Relaxed structures: Sr5Sn2

The outermost plane of Sn on both faces of a (001) film of Sr5Sn2 was replaced by Al, In or Pb. The film has 14 atoms in its cell. They relaxed, at the in-plane lattice that an earlier step gave it.

A (001) film of Sr5Sn2, about 8 Å thick, relaxed in PBEsol (VASP):
14
Lattice="7.5323 0 0 -3.7661 8.9928 0 0 0 20.3641" pbc="T T F"
Sr 0.721 7.533 6.692
Sn 5.71 1.665 6.955
Sr 4.396 4.621 7.254
Sr -3.197 8.639 8.037
Sr 0.481 3.369 8.725
Sn 2.307 6.24 9.332
Sr 4.822 0.772 9.9
Sr -1.056 6.504 10.465
Sn 1.459 1.036 11.032
Sr 3.286 3.907 11.639
Sr 3.197 7.63 12.327
Sr -0.63 2.655 13.11
Sn -1.944 5.611 13.409
Sr -0.721 8.736 13.672

A (001) film of Sr5Sn2, about 8 Å thick, relaxed in r2SCAN (VASP):
14
Lattice="7.5323 0 0 -3.7661 8.9928 0 0 0 20.3641" pbc="T T F"
Sr 0.692 7.594 6.613
Sn 5.694 1.725 6.938
Sr 4.423 4.698 7.08
Sr -3.21 8.651 8.031
Sr 0.568 3.363 8.653
Sn 2.309 6.237 9.289
Sr 4.833 0.801 9.917
Sr -1.067 6.475 10.448
Sn 1.457 1.039 11.075
Sr 3.198 3.913 11.711
Sr 3.21 7.617 12.333
Sr -0.657 2.578 13.284
Sn -1.927 5.551 13.427
Sr -0.692 8.675 13.751

A (001) film of Sr5Sn2, about 8 Å thick, relaxed in LDA (SIESTA):
14
Lattice="7.5323 0 0 -3.7661 8.9928 0 0 0 20.3641" pbc="T T F"
Sr 0.656 7.499 6.84
Sn 5.66 1.631 7.014
Sr 4.449 4.6 7.454
Sr -3.243 8.63 8.099
Sr 0.399 3.341 8.795
Sn 2.292 6.213 9.364
Sr 4.771 0.773 9.926
Sr -1.005 6.503 10.438
Sn 1.474 1.063 11
Sr 3.367 3.935 11.569
Sr 3.243 7.639 12.265
Sr -0.683 2.676 12.91
Sn -1.894 5.645 13.35
Sr -0.656 8.769 13.524

A (001) film of Sr5Sn2, about 8 Å thick, with Al for the outermost Sn, relaxed in PBEsol (VASP):
14
Lattice="7.5323 0 0 -3.7661 8.9928 0 0 0 19.9848" pbc="T T F"
Sr 0.712 7.428 6.523
Al 5.723 1.615 6.786
Sr 4.363 4.568 7.203
Sr -3.156 8.626 7.813
Sr 0.48 3.379 8.558
Sn 2.285 6.274 9.189
Sr 4.831 0.769 9.664
Sr -1.065 6.507 10.321
Sn 1.481 1.002 10.796
Sr 3.287 3.897 11.427
Sr 3.156 7.642 12.172
Sr -0.597 2.708 12.782
Al -1.957 5.661 13.199
Sr -0.712 8.841 13.462

A (001) film of Sr5Sn2, about 8 Å thick, with Al for the outermost Sn, relaxed in r2SCAN (VASP):
14
Lattice="7.5323 0 0 -3.7661 8.9928 0 0 0 19.9848" pbc="T T F"
Sr 0.716 7.45 6.414
Al 5.73 1.634 6.728
Sr 4.365 4.588 7.062
Sr -3.136 8.642 7.8
Sr 0.495 3.38 8.536
Sn 2.28 6.276 9.136
Sr 4.831 0.777 9.638
Sr -1.065 6.499 10.346
Sn 1.486 1 10.849
Sr 3.271 3.896 11.449
Sr 3.136 7.627 12.185
Sr -0.599 2.687 12.923
Al -1.964 5.642 13.257
Sr -0.716 8.819 13.57

A (001) film of Sr5Sn2, about 8 Å thick, with Al for the outermost Sn, relaxed in LDA (SIESTA):
14
Lattice="7.5323 0 0 -3.7661 8.9928 0 0 0 19.9848" pbc="T T F"
Sr 0.608 7.393 6.688
Al 5.612 1.619 6.835
Sr 4.412 4.601 7.377
Sr -3.231 8.635 7.872
Sr 0.378 3.368 8.654
Sn 2.275 6.246 9.22
Sr 4.796 0.757 9.691
Sr -1.03 6.519 10.294
Sn 1.492 1.03 10.765
Sr 3.389 3.908 11.331
Sr 3.231 7.634 12.113
Sr -0.646 2.675 12.608
Al -1.846 5.657 13.15
Sr -0.608 8.876 13.297

A (001) film of Sr5Sn2, about 8 Å thick, with In for the outermost Sn, relaxed in PBEsol (VASP):
14
Lattice="7.5323 0 0 -3.7661 8.9928 0 0 0 19.9848" pbc="T T F"
Sr 0.703 7.35 6.507
In 5.689 1.613 6.682
Sr 4.368 4.616 7.206
Sr -3.13 8.621 7.804
Sr 0.495 3.386 8.553
Sn 2.287 6.285 9.2
Sr 4.816 0.766 9.649
Sr -1.05 6.51 10.335
Sn 1.479 0.991 10.784
Sr 3.271 3.89 11.432
Sr 3.13 7.648 12.181
Sr -0.602 2.66 12.779
In -1.923 5.663 13.303
Sr -0.703 8.919 13.478

A (001) film of Sr5Sn2, about 8 Å thick, with In for the outermost Sn, relaxed in r2SCAN (VASP):
14
Lattice="7.5323 0 0 -3.7661 8.9928 0 0 0 19.9848" pbc="T T F"
Sr 0.705 7.367 6.394
In 5.698 1.623 6.621
Sr 4.367 4.631 7.069
Sr -3.109 8.633 7.793
Sr 0.51 3.385 8.528
Sn 2.279 6.288 9.147
Sr 4.812 0.777 9.621
Sr -1.046 6.499 10.363
Sn 1.488 0.988 10.838
Sr 3.256 3.891 11.456
Sr 3.109 7.636 12.192
Sr -0.601 2.645 12.916
In -1.932 5.653 13.364
Sr -0.705 8.901 13.591

A (001) film of Sr5Sn2, about 8 Å thick, with In for the outermost Sn, relaxed in LDA (SIESTA):
14
Lattice="7.5323 0 0 -3.7661 8.9928 0 0 0 19.9848" pbc="T T F"
Sr 0.615 7.359 6.667
In 5.581 1.623 6.782
Sr 4.41 4.645 7.344
Sr -3.205 8.64 7.86
Sr 0.38 3.378 8.663
Sn 2.281 6.256 9.218
Sr 4.789 0.746 9.704
Sr -1.023 6.53 10.281
Sn 1.485 1.02 10.767
Sr 3.386 3.898 11.322
Sr 3.205 7.629 12.125
Sr -0.644 2.631 12.641
In -1.815 5.653 13.203
Sr -0.615 8.909 13.318

A (001) film of Sr5Sn2, about 8 Å thick, with Pb for the outermost Sn, relaxed in PBEsol (VASP):
14
Lattice="7.5323 0 0 -3.7661 8.9928 0 0 0 19.9848" pbc="T T F"
Sr 0.71 7.486 6.501
Pb 5.68 1.678 6.7
Sr 4.392 4.657 7.065
Sr -3.187 8.642 7.84
Sr 0.497 3.378 8.532
Sn 2.309 6.251 9.152
Sr 4.823 0.774 9.7
Sr -1.057 6.502 10.285
Sn 1.457 1.025 10.833
Sr 3.269 3.898 11.453
Sr 3.187 7.626 12.145
Sr -0.626 2.619 12.92
Pb -1.914 5.598 13.285
Sr -0.71 8.783 13.484

A (001) film of Sr5Sn2, about 8 Å thick, with Pb for the outermost Sn, relaxed in r2SCAN (VASP):
14
Lattice="7.5323 0 0 -3.7661 8.9928 0 0 0 19.9848" pbc="T T F"
Sr 0.688 7.542 6.426
Pb 5.676 1.721 6.677
Sr 4.416 4.711 6.91
Sr -3.197 8.648 7.84
Sr 0.572 3.369 8.463
Sn 2.312 6.241 9.11
Sr 4.829 0.806 9.708
Sr -1.063 6.47 10.277
Sn 1.455 1.035 10.875
Sr 3.194 3.907 11.522
Sr 3.197 7.621 12.144
Sr -0.65 2.565 13.075
Pb -1.91 5.555 13.308
Sr -0.688 8.726 13.558

A (001) film of Sr5Sn2, about 8 Å thick, with Pb for the outermost Sn, relaxed in LDA (SIESTA):
14
Lattice="7.5323 0 0 -3.7661 8.9928 0 0 0 19.9848" pbc="T T F"
Sr 0.643 7.464 6.645
Pb 5.607 1.661 6.789
Sr 4.431 4.656 7.241
Sr -3.234 8.652 7.888
Sr 0.385 3.364 8.64
Sn 2.295 6.233 9.181
Sr 4.786 0.746 9.742
Sr -1.02 6.53 10.243
Sn 1.471 1.043 10.804
Sr 3.381 3.912 11.345
Sr 3.234 7.617 12.096
Sr -0.665 2.62 12.743
Pb -1.841 5.615 13.196
Sr -0.643 8.805 13.34
